La2InGa (P4/mmm)

The starting structure is a calculated one from the Alexandria database (agm001137116).

Method
We optimised the atoms and lattice with plane-wave r2SCAN in our DFT code, keeping the symmetry. We then ran the hybrid HSE06 (our DFT code) and the hybrid HISS+SOC (our DFT code) on the result. For comparison we relaxed it with PBEsol (our DFT code).

Computing times, on virtual CPUs of a shared AMD EPYC server
Method | k-points | One run
r2SCAN (our DFT code) | 10×10×5 | 42 s on 1 CPU
r2SCAN (GPAW) | 10×10×5 | not given
PBEsol (our DFT code) | 10×10×5 | 24 s on 1 CPU
MS-PBEl (VASP) | 10×10×5 | not given
r2SCAN+rVV10+SOC (our DFT code) | 10×10×5 | 32 s on 2 CPUs
HSE06 (our DFT code) | 10×10×5 | 35 s on 6 CPUs
HISS+SOC (our DFT code) | 10×10×5 | 2 min on 16 CPUs
One run is the wall time to compute the 4-atom cell from scratch, at fixed geometry with those k-points, plus any analysis of its bands, orbitals and charges, which differs between methods.

The Fermi velocity is from interpolated bands, which at times puts it 10 to 20% too low. HSE06 tends to make a metal's bands too wide and its moments too large, so a GGA is often nearer to measurement. HISS+SOC tends to make a metal's bands too wide and its moments too large, so a GGA is often nearer to measurement. HISS is a doubly range-separated hybrid on PBE, with exact exchange only at middle range. The density of states is a broadened average over interpolated bands, and can be 20% or more from the value at the Fermi level itself.

Structure
The crystal is tetragonal, P4/mmm (No. 123), with a = 3.851 Å, c = 7.794 Å. Its sites are Ga 1d (1/2, 1/2, 1/2); In 1c (1/2, 1/2, 0); La 2g (0, 0, 0.264).

Properties
Property | r2SCAN | HSE06 | PBEsol | HISS+SOC
Formation energy (eV/atom) | −0.629 | n/a | −0.541 | n/a
Volume per atom (Å³) | 28.90 | n/a | 27.53 | n/a
Bulk modulus (GPa) | n/a | n/a | 56 | n/a
Density of states at E_F (states/eV per atom) | 0.51 | 0.40 | 0.63 | 0.39
Highest phonon at Γ (cm⁻¹) | n/a | n/a | 120 | n/a
Mean Fermi velocity (10⁵ m/s) | 4.0 | 4.8 | 3.2 | 5.0

It has no band gap in r2SCAN. It has none in HSE06 or HISS+SOC either.

Stability
At 0 K, PBEsol finds no imaginary vibration at the zone centre.